Relaxed structures: ZrGeO4

The amount of Bi in ZrGeO4 was varied, by putting it in place of one Zr atom in cells of 48 and 24 atoms. In each cell the atoms and the lattice relaxed.

ZrGeO4 (I41/a), relaxed in r2SCAN+D3(BJ)-ATM:
{"group": "I4_1/a", "origin": 2, "cell": {"a": 4.866, "c": 10.568}, "sites": [["Ge", "4a", 0, 0.25, 0.125], ["O", "16f", 0.1721, 0.0164, 0.7932], ["Zr", "4b", 0, 0.25, 0.625]]}

ZrGeO4 (I41/a), relaxed in HSEsol:
{"group": "I4_1/a", "origin": 2, "cell": {"a": 4.833, "c": 10.453}, "sites": [["Ge", "4a", 0, 0.25, 0.125], ["O", "16f", 0.1721, 0.0165, 0.7925], ["Zr", "4b", 0, 0.25, 0.625]]}

Bi substituting for Zr in ZrGeO4 (I41/a), 12.5% Bi, relaxed in r2SCAN:
{"group": "I-4", "cell": {"a": 6.913, "c": 21.374}, "sites": [["Bi", "2d", 0, 0.5, 0.75], ["Ge", "4e", 0, 0, 0.2508], ["Ge", "4f", 0, 0.5, 0.5001], ["Ge", "8g", 0.2474, 0.2507, 0.1234], ["O", "8g", 0.0297, 0.7962, 0.4167], ["O", "8g", 0.0306, 0.7972, 0.9167], ["O", "8g", 0.031, 0.2875, 0.6628], ["O", "8g", 0.0311, 0.302, 0.1644], ["O", "8g", 0.0463, 0.7193, 0.0405], ["O", "8g", 0.0472, 0.2093, 0.7944], ["O", "8g", 0.0478, 0.7193, 0.54], ["O", "8g", 0.0509, 0.2201, 0.2898], ["Zr", "2a", 0, 0, 0], ["Zr", "2b", 0, 0, 0.5], ["Zr", "2c", 0, 0.5, 0.25], ["Zr", "8g", 0.2483, 0.7486, 0.1238]]}

Bi substituting for Zr in ZrGeO4 (I41/a), 12.5% Bi, relaxed in PBEsol:
{"group": "I-4", "cell": {"a": 6.908, "c": 21.26}, "sites": [["Bi", "2d", 0, 0.5, 0.75], ["Ge", "4e", 0, 0, 0.2512], ["Ge", "4f", 0, 0.5, 0.5001], ["Ge", "8g", 0.2469, 0.2505, 0.1233], ["O", "8g", 0.0285, 0.7954, 0.4173], ["O", "8g", 0.0289, 0.7963, 0.9174], ["O", "8g", 0.0295, 0.3019, 0.1649], ["O", "8g", 0.0298, 0.2851, 0.6634], ["O", "8g", 0.0452, 0.7207, 0.0411], ["O", "8g", 0.0458, 0.2096, 0.7953], ["O", "8g", 0.0471, 0.7207, 0.5407], ["O", "8g", 0.051, 0.2219, 0.2904], ["Zr", "2a", 0, 0, 0], ["Zr", "2b", 0, 0, 0.5], ["Zr", "2c", 0, 0.5, 0.25], ["Zr", "8g", 0.2482, 0.7483, 0.1237]]}

Bi substituting for Zr in ZrGeO4 (I41/a), 12.5% Bi, relaxed in r2SCAN+D3(BJ)-ATM:
{"group": "I-4", "cell": {"a": 6.903, "c": 21.318}, "sites": [["Bi", "2d", 0, 0.5, 0.75], ["Ge", "4e", 0, 0, 0.2509], ["Ge", "4f", 0, 0.5, 0.5001], ["Ge", "8g", 0.2473, 0.2507, 0.1234], ["O", "8g", 0.0298, 0.7962, 0.4168], ["O", "8g", 0.0306, 0.7972, 0.9168], ["O", "8g", 0.031, 0.2875, 0.663], ["O", "8g", 0.0311, 0.3019, 0.1645], ["O", "8g", 0.0461, 0.7192, 0.0406], ["O", "8g", 0.0471, 0.2093, 0.7944], ["O", "8g", 0.0477, 0.7193, 0.5402], ["O", "8g", 0.0509, 0.2201, 0.29], ["Zr", "2a", 0, 0, 0], ["Zr", "2b", 0, 0, 0.5], ["Zr", "2c", 0, 0.5, 0.25], ["Zr", "8g", 0.2483, 0.7486, 0.1238]]}

Bi substituting for Zr in ZrGeO4 (I41/a), 25% Bi, spin-polarized, relaxed in r2SCAN:
24
Lattice="-2.4502 2.4524 -5.3894 2.4502 -2.4524 -5.3894 -4.9058 -4.9102 0" pbc="T T T"
O -3.722 -4.125 -9.022
O -1.13 -0.838 -8.937
Ge -2.454 -4.909 -8.06
Zr -0.001 -2.454 -8.082
O -3.281 -6.246 -7.239
O -1.628 -3.572 -7.239
O -3.254 -1.254 -7.134
O -1.649 1.251 -7.134
O -0.832 -1.326 -6.263
O -4.011 -3.651 -6.223
Zr -2.44 -2.439 -5.389
Ge -4.876 0.003 -5.394
Ge -0.027 -0.006 -5.394
Zr -2.463 2.436 -5.389
O -3.656 -5.814 -4.551
O -1.252 -4.004 -4.551
O -3.574 -0.822 -4.522
O -1.329 0.82 -4.522
O -3.637 -3.24 -3.633
O -1.323 -1.617 -3.548
Bi -2.454 -4.909 -2.7
Ge -0.001 -2.454 -2.713
O -1.621 -1.129 -0.873
O -3.348 -3.714 -0.834

Bi substituting for Zr in ZrGeO4 (I41/a), 25% Bi, spin-polarized, relaxed in PBEsol:
24
Lattice="-2.4482 2.4518 -5.3592 2.4482 -2.4518 -5.3592 -4.9033 -4.9104 0" pbc="T T T"
O -3.712 -4.117 -8.992
O -1.121 -0.848 -8.898
Ge -2.453 -4.909 -8.007
Zr -0.002 -2.453 -8.035
O -3.288 -6.255 -7.186
O -1.619 -3.563 -7.186
O -3.263 -1.246 -7.075
O -1.637 1.242 -7.075
O -3.988 -3.658 -6.202
O -0.838 -1.334 -6.238
Zr -2.436 -2.437 -5.358
Ge -4.868 0 -5.365
Ge -0.032 -0.003 -5.365
Zr -2.463 2.433 -5.358
O -3.664 -5.831 -4.512
O -1.243 -3.987 -4.512
O -3.561 -0.83 -4.485
O -1.339 0.826 -4.485
O -3.643 -3.249 -3.633
O -1.331 -1.607 -3.538
Bi -2.453 -4.909 -2.689
Ge -0.002 -2.453 -2.705
O -1.614 -1.121 -0.879
O -3.367 -3.708 -0.842

Bi substituting for Zr in ZrGeO4 (I41/a), 25% Bi, spin-polarized, relaxed in r2SCAN+D3(BJ)-ATM:
24
Lattice="-2.4465 2.4488 -5.3742 2.4465 -2.4488 -5.3742 -4.8986 -4.9031 0" pbc="T T T"
O -3.715 -4.118 -8.999
O -1.129 -0.838 -8.915
Zr -0.001 -2.45 -8.059
Ge -2.451 -4.902 -8.037
O -3.276 -6.237 -7.215
O -1.625 -3.567 -7.215
O -3.251 -1.251 -7.112
O -1.645 1.248 -7.112
O -4.004 -3.646 -6.209
O -0.831 -1.324 -6.247
Zr -2.436 -2.435 -5.374
Ge -4.869 0.003 -5.379
Ge -0.027 -0.005 -5.379
Zr -2.46 2.432 -5.374
O -3.651 -5.805 -4.535
O -1.25 -3.998 -4.535
O -3.569 -0.822 -4.506
O -1.327 0.819 -4.506
O -3.632 -3.237 -3.625
O -1.32 -1.614 -3.541
Bi -2.451 -4.902 -2.693
Ge -0.001 -2.45 -2.706
O -1.619 -1.128 -0.873
O -3.343 -3.709 -0.835

Bi substituting for Zr in ZrGeO4 (I41/a), 25% Bi, spin-polarized, relaxed in HSE06:
24
Lattice="-2.4428 2.4447 -5.3712 2.4428 -2.4447 -5.3712 -4.8924 -4.8963 0" pbc="T T T"
O -3.723 -4.111 -8.985
O -1.129 -0.839 -8.91
Ge -2.448 -4.895 -8.033
O -3.274 -6.228 -7.213
O -1.622 -3.561 -7.213
O -3.249 -1.259 -7.114
O -1.64 1.255 -7.114
O -3.999 -3.637 -6.203
O -0.834 -1.318 -6.245
Zr -2.432 -2.433 -5.371
Ge -4.864 0.002 -5.376
Ge -0.025 -0.005 -5.376
Zr -2.456 2.429 -5.371
O -3.642 -5.796 -4.534
O -1.253 -3.993 -4.534
O -3.567 -0.826 -4.505
O -1.322 0.823 -4.505
O -3.615 -3.233 -3.614
O -1.317 -1.609 -3.539
Bi -2.448 -4.895 -2.689
Ge -0.002 -2.446 -2.702
Zr -2.444 -0.002 -2.685
O -1.612 -1.13 -0.874
O -3.339 -3.708 -0.832
